Relaxed structures: CaSrTi2O6

In CaSrTi2O6, every Ti atom was replaced by Mn, Zr or Sn. Each began in the structure of CaSrTi2O6, and the atoms and the lattice relaxed within its symmetry.

CaSrMn2O6 (P4/mmm), spin-polarized, not the ground state, unstable to distortion according to a learned potential, relaxed in PBE (VASP):
{"group": "P4/mmm", "cell": {"a": 3.808, "c": 7.606}, "sites": [["Ca", "1a", 0, 0, 0], ["Mn", "2h", 0.5, 0.5, 0.2469], ["O", "1c", 0.5, 0.5, 0], ["O", "1d", 0.5, 0.5, 0.5], ["O", "4i", 0, 0.5, 0.2424], ["Sr", "1b", 0, 0, 0.5]]}

CaSrSn2O6 (P4/mmm), held on the lattice of CaSrTi2O6, relaxed in PBE (VASP):
{"group": "P4/mmm", "cell": {"a": 3.914, "c": 7.825}, "sites": [["Ca", "1a", 0, 0, 0], ["O", "1c", 0.5, 0.5, 0], ["O", "1d", 0.5, 0.5, 0.5], ["O", "4i", 0, 0.5, 0.2451], ["Sn", "2h", 0.5, 0.5, 0.2484], ["Sr", "1b", 0, 0, 0.5]]}
